Relaxed structures: Ga4Al2As3Sb3

One point defect at a time was put into Ga4Al2As3Sb3: Al vacancy (next to 3 As and 1 Sb); As vacancy (site 3 of 3); Ga-on-As antisite (site 3 of 3). The perfect cell has 36 atoms. Its lattice was held, and the atoms relaxed.

A neutral Al vacancy (next to 3 As and 1 Sb) in Ga4Al2As3Sb3 (P3m1), 36-atom cell, spin-polarized, relaxed in r2SCAN:
{"group": "P31m", "cell": {"a": 7.245, "c": 20.516}, "sites": [["Al", "2b", "1/3", "2/3", 0.8181], ["Al", "3c", 0, 0.3175, 0.9939], ["As", "3c", 0, 0.3329, 0.6312], ["As", "3c", 0, 0.6658, 0.2944], ["As", "3c", 0, 0.6678, 0.7899], ["Ga", "1a", 0, 0, 0.3321], ["Ga", "2b", "1/3", "2/3", 0.3324], ["Ga", "3c", 0, 0.3337, 0.5122], ["Ga", "3c", 0, 0.6659, 0.1739], ["Ga", "3c", 0, 0.669, 0.6714], ["Sb", "1a", 0, 0, 0.4626], ["Sb", "1a", 0, 0, 0.9298], ["Sb", "2b", "1/3", "2/3", 0.4626], ["Sb", "2b", "1/3", "2/3", 0.9505], ["Sb", "3c", 0, 0.3309, 0.1255]]}

A neutral Al vacancy (next to 3 As and 1 Sb) in Ga4Al2As3Sb3 (P3m1), 36-atom cell, spin-polarized, relaxed in PBEsol:
{"group": "P31m", "cell": {"a": 7.228, "c": 20.474}, "sites": [["Al", "2b", "1/3", "2/3", 0.82], ["Al", "3c", 0, 0.3024, 0.9901], ["As", "3c", 0, 0.3341, 0.6339], ["As", "3c", 0, 0.6652, 0.2944], ["As", "3c", 0, 0.6744, 0.7939], ["Ga", "1a", 0, 0, 0.331], ["Ga", "2b", "1/3", "2/3", 0.3317], ["Ga", "3c", 0, 0.3336, 0.5143], ["Ga", "3c", 0, 0.6651, 0.1734], ["Ga", "3c", 0, 0.6706, 0.6743], ["Sb", "1a", 0, 0, 0.4625], ["Sb", "1a", 0, 0, 0.9119], ["Sb", "2b", "1/3", "2/3", 0.4628], ["Sb", "2b", "1/3", "2/3", 0.9521], ["Sb", "3c", 0, 0.3289, 0.1226]]}

A neutral As vacancy (site 3 of 3) in Ga4Al2As3Sb3 (P3m1), 36-atom cell, relaxed in r2SCAN:
{"group": "P31m", "cell": {"a": 7.245, "c": 20.516}, "sites": [["Al", "3c", 0, 0.3272, 0.8142], ["Al", "3c", 0, 0.6644, 0.9954], ["As", "1a", 0, 0, 0.2953], ["As", "2b", "1/3", "2/3", 0.2951], ["As", "2b", "1/3", "2/3", 0.7835], ["As", "3c", 0, 0.6737, 0.6324], ["Ga", "1a", 0, 0, 0.1744], ["Ga", "1a", 0, 0, 0.6893], ["Ga", "2b", "1/3", "2/3", 0.1748], ["Ga", "2b", "1/3", "2/3", 0.6638], ["Ga", "3c", 0, 0.3341, 0.3336], ["Ga", "3c", 0, 0.6726, 0.5121], ["Sb", "3c", 0, 0.3285, 0.9456], ["Sb", "3c", 0, 0.3368, 0.4641], ["Sb", "3c", 0, 0.6657, 0.1265]]}

A neutral As vacancy (site 3 of 3) in Ga4Al2As3Sb3 (P3m1), 36-atom cell, relaxed in PBEsol:
{"group": "P31m", "cell": {"a": 7.228, "c": 20.474}, "sites": [["Al", "3c", 0, 0.3127, 0.8101], ["Al", "3c", 0, 0.6645, 0.9937], ["As", "1a", 0, 0, 0.2963], ["As", "2b", "1/3", "2/3", 0.2957], ["As", "2b", "1/3", "2/3", 0.7846], ["As", "3c", 0, 0.6761, 0.6347], ["Ga", "1a", 0, 0, 0.1752], ["Ga", "1a", 0, 0, 0.6954], ["Ga", "2b", "1/3", "2/3", 0.1754], ["Ga", "2b", "1/3", "2/3", 0.665], ["Ga", "3c", 0, 0.3343, 0.3333], ["Ga", "3c", 0, 0.6747, 0.5147], ["Sb", "3c", 0, 0.3282, 0.9429], ["Sb", "3c", 0, 0.3384, 0.4643], ["Sb", "3c", 0, 0.6658, 0.1253]]}

A neutral Ga-on-As antisite (site 3 of 3) in Ga4Al2As3Sb3 (P3m1), 36-atom cell, relaxed in r2SCAN:
{"group": "P31m", "cell": {"a": 7.245, "c": 20.516}, "sites": [["Al", "3c", 0, 0.3356, 0.8165], ["Al", "3c", 0, 0.668, 0.9976], ["As", "1a", 0, 0, 0.2955], ["As", "2b", "1/3", "2/3", 0.2952], ["As", "2b", "1/3", "2/3", 0.7861], ["As", "3c", 0, 0.666, 0.6289], ["Ga", "1a", 0, 0, 0.1757], ["Ga", "1a", 0, 0, 0.6671], ["Ga", "1a", 0, 0, 0.7912], ["Ga", "2b", "1/3", "2/3", 0.1753], ["Ga", "2b", "1/3", "2/3", 0.6665], ["Ga", "3c", 0, 0.3338, 0.3327], ["Ga", "3c", 0, 0.6674, 0.5095], ["Sb", "3c", 0, 0.3331, 0.4623], ["Sb", "3c", 0, 0.3341, 0.9491], ["Sb", "3c", 0, 0.6669, 0.1281]]}

A neutral Ga-on-As antisite (site 3 of 3) in Ga4Al2As3Sb3 (P3m1), 36-atom cell, relaxed in PBEsol:
{"group": "P31m", "cell": {"a": 7.228, "c": 20.474}, "sites": [["Al", "3c", 0, 0.3359, 0.8162], ["Al", "3c", 0, 0.6683, 0.9976], ["As", "1a", 0, 0, 0.2966], ["As", "2b", "1/3", "2/3", 0.296], ["As", "2b", "1/3", "2/3", 0.7859], ["As", "3c", 0, 0.6665, 0.6293], ["Ga", "1a", 0, 0, 0.1769], ["Ga", "1a", 0, 0, 0.6675], ["Ga", "1a", 0, 0, 0.7911], ["Ga", "2b", "1/3", "2/3", 0.1761], ["Ga", "2b", "1/3", "2/3", 0.6659], ["Ga", "3c", 0, 0.3339, 0.3321], ["Ga", "3c", 0, 0.6675, 0.5097], ["Sb", "3c", 0, 0.3332, 0.4618], ["Sb", "3c", 0, 0.3344, 0.9485], ["Sb", "3c", 0, 0.6672, 0.1281]]}
